Orthorhombic MnCo4AlIn2 from first principles

This crystal was modelled from MnCo4Al3 (Pmmm) by replacing 66.7% of the Al by In in an ordered pattern.

The DFT code relaxed the cell in r2SCAN, with the DFT code's soft PAW datasets, plane waves to 500 eV, Gaussian smearing of 0.1 eV. A copy was also relaxed with the hybrid HSE06 and PBEsol.

Computing times, on virtual CPUs of a shared AMD EPYC server
Method | k-points | One run
r2SCAN | 13×9×5 | 2.8 min on 1 CPU
PBEsol | 13×9×5 | 2.1 min on 1 CPU
HSE06 | 11×7×4 | 70 s on 12 CPUs
PBEsol+DMFT (w2dynamics) | 12×8×4 | not given
One run is the wall time to compute the 8-atom cell from scratch, at fixed geometry with those k-points, plus any analysis of its bands, orbitals and charges, which differs between methods. DMFT's k-points and times are for primitive cells, which can have fewer atoms, and one run covers its bands and all the iterations of its loop.

r2SCAN tends to overstate a metal's moments. The formation energy's elemental references include antiferromagnetic fcc Mn. HSE06 tends to make a metal's bands too wide and its moments too large, so a GGA is often nearer to measurement. The density of states is a broadened average over interpolated bands, and can be 20% or more from the value at the Fermi level itself. Bulk MnCo4AlIn2 was computed with parallel spins. At its relaxed geometry under PBEsol, one antiparallel start ends within 15 meV per magnetic atom, so the true order is left open.

data_MnCo4AlIn2
_symmetry_space_group_name_H-M 'Pmmm'
_symmetry_Int_Tables_number 47
_cell_length_a 3.115
_cell_length_b 4.184
_cell_length_c 8.347
_cell_angle_alpha 90
_cell_angle_beta 90
_cell_angle_gamma 90
loop_
_atom_site_label
_atom_site_fract_x
_atom_site_fract_y
_atom_site_fract_z
Al1 0 0 0.5
In1 0 0.5 0.244
Mn1 0 0 0
Co1 0.5 0.5 0
Co2 0.5 0.5 0.5
Co3 0.5 0 0.2611

At 0 K, the machine-learned potential MACE-MPA-0 finds no imaginary vibration in a supercell of 64 atoms. Its r2SCAN energy of mixing from MnCo4Al3 and MnCo4In3 in the Pmmm structure is +39 meV/atom.

Property | Method and value
Formation energy (eV/atom) | PBEsol gives −0.014
Spin moment per atom (μB) | HSE06 gives 1.35, PBEsol gives 0.58
Volume per atom (Å³) | PBEsol gives 12.99
Bulk modulus (GPa) | PBEsol gives 168
Density of states within 0.4 eV of E_F (states/eV per atom) | HSE06 gives 0.33, PBEsol gives 0.75
Shear modulus (GPa) | PBEsol gives 81

Dynamical mean-field theory (PBEsol+DMFT in w2dynamics; U = 7.3 eV and J = 0.88 eV on Co d; U = 6 eV and J = 0.76 eV on Mn d) describes the paramagnet at 600 K. Such results depend on U and J. The paramagnet is a metal whose carriers scatter off the localised d electrons of Mn, so no mass enhancement is given. It has unscreened d moments of up to 3.7 μB.